Relaxed structures: Ca2Co2O5

In Ca2Co2O5, every Co atom was replaced by Cr, Mn or Ir. Each began in the structure of Ca2Co2O5, and the atoms and the lattice relaxed within its symmetry.

Ca2Co2O5 (Pbam), spin-polarized, relaxed in r2SCAN:
{"group": "Pbam", "cell": {"a": 5.375, "b": 10.073, "c": 3.692}, "sites": [["Ca", "4h", 0.1854, 0.1335, 0.5], ["Co", "4g", 0.2212, 0.3782, 0], ["O", "2a", 0, 0, 0], ["O", "4g", 0.0759, 0.7119, 0], ["O", "4h", 0.2113, 0.3958, 0.5]]}

Ca2Cr2O5 (Pbam), spin-polarized, not the ground state, unstable to distortion according to a learned potential, relaxed in r2SCAN:
{"group": "Pbam", "cell": {"a": 5.348, "b": 10.033, "c": 3.903}, "sites": [["Ca", "4h", 0.2045, 0.1236, 0.5], ["Cr", "4g", 0.2361, 0.3674, 0], ["O", "2a", 0, 0, 0], ["O", "4g", 0.0994, 0.7031, 0], ["O", "4h", 0.2159, 0.3871, 0.5]]}

Ca2Cr2O5 (Pbam), spin-polarized, not the ground state, unstable to distortion according to a learned potential, relaxed in PBEsol:
{"group": "Pbam", "cell": {"a": 5.214, "b": 10.163, "c": 3.87}, "sites": [["Ca", "4h", 0.2161, 0.1197, 0.5], ["Cr", "4g", 0.2367, 0.3674, 0], ["O", "2a", 0, 0, 0], ["O", "4g", 0.1012, 0.7043, 0], ["O", "4h", 0.2117, 0.3886, 0.5]]}

Ca2Mn2O5 (Pbam), spin-polarized, not the ground state, unstable to distortion according to a learned potential, relaxed in r2SCAN:
{"group": "Pbam", "cell": {"a": 5.413, "b": 10.145, "c": 3.78}, "sites": [["Ca", "4h", 0.1875, 0.1335, 0.5], ["Mn", "4g", 0.2186, 0.3812, 0], ["O", "2a", 0, 0, 0], ["O", "4g", 0.0777, 0.7126, 0], ["O", "4h", 0.212, 0.3982, 0.5]]}

Ca2Mn2O5 (Pbam), spin-polarized, not the ground state, unstable to distortion according to a learned potential, relaxed in PBEsol:
{"group": "Pbam", "cell": {"a": 5.349, "b": 10.151, "c": 3.755}, "sites": [["Ca", "4h", 0.1918, 0.1323, 0.5], ["Mn", "4g", 0.2178, 0.3808, 0], ["O", "2a", 0, 0, 0], ["O", "4g", 0.0786, 0.7165, 0], ["O", "4h", 0.2052, 0.3997, 0.5]]}

Ca2Ir2O5 (Pbam), unstable to distortion according to a learned potential, relaxed in PBEsol:
{"group": "Pbam", "cell": {"a": 5.121, "b": 10.305, "c": 3.913}, "sites": [["Ca", "4h", 0.161, 0.1404, 0.5], ["Ir", "4g", 0.155, 0.4047, 0], ["O", "2a", 0, 0, 0], ["O", "4g", 0.1461, 0.7118, 0], ["O", "4h", 0.1897, 0.3829, 0.5]]}

Ca2Ir2O5 (Pbam), held on the lattice of Ca2Co2O5, relaxed in r2SCAN:
{"group": "Pbam", "cell": {"a": 5.372, "b": 10.078, "c": 3.692}, "sites": [["Ca", "4h", 0.1354, 0.1459, 0.5], ["Ir", "4g", 0.1541, 0.4063, 0], ["O", "2a", 0, 0, 0], ["O", "4g", 0.1332, 0.7158, 0], ["O", "4h", 0.1895, 0.3922, 0.5]]}

Ca2Ir2O5 (Pbam), held on the lattice of Ca2Co2O5, relaxed in PBEsol:
{"group": "Pbam", "cell": {"a": 5.251, "b": 10.08, "c": 3.665}, "sites": [["Ca", "4h", 0.1404, 0.1449, 0.5], ["Ir", "4g", 0.1553, 0.4059, 0], ["O", "2a", 0, 0, 0], ["O", "4g", 0.1356, 0.7156, 0], ["O", "4h", 0.1918, 0.3879, 0.5]]}
